Computed properties of Li2FeO2 (P-3m1)

Li2FeO2 was modelled from Li2MnO2 (P-3m1) by replacing Mn by Fe.

How was it computed?
Structure relaxed by PBEsol in the program VASP. Relaxed separately: the machine-learned potential MACE-MPA-0.

Computing times, on virtual CPUs of a shared server
Method | k-points | One run
PBEsol (VASP) | 14×14×7 | 3.2 min on 2 CPUs
revTPSS (VASP) | 14×14×7 | 11 min on 2 CPUs
MACE-MPA-0 | n/a | under 1 s on 1 CPU
One run is the wall time to compute the 5-atom cell from scratch, at fixed geometry with those k-points, plus any analysis of its bands, orbitals and charges, which differs between methods.

A machine-learned potential finds that this structure, once disturbed, distorts and gains at least 5 meV per atom. The density of states is a broadened average over interpolated bands, and can be 20% or more from the value at the Fermi level itself. The spins were started parallel, and another order may lie lower.

Where are the atoms?
data_Li2FeO2
_symmetry_space_group_name_H-M 'P-3m1'
_symmetry_Int_Tables_number 164
_cell_length_a 3.07
_cell_length_b 3.07
_cell_length_c 5.224
_cell_angle_alpha 90
_cell_angle_beta 90
_cell_angle_gamma 120
loop_
_atom_site_label
_atom_site_fract_x
_atom_site_fract_y
_atom_site_fract_z
Li1 0.6667 0.3333 0.3611
O1 0.3333 0.6667 0.2422
Fe1 0 0 0

What does the calculation predict?
Method | Formation energy (eV/atom) | Spin moment per atom (μB) | Volume per atom (Å³) | Density of states at E_F (states/eV per atom)
PBEsol | −1.485 | 0.80 | 8.53 | 0.35
MACE-MPA-0 | n/a | n/a | 9.34 | n/a

It has no band gap in PBEsol, and the states at the Fermi level are mainly Fe d.

What is known of its stability?
At 0 K, MACE-MPA-0 finds it unstable against strain.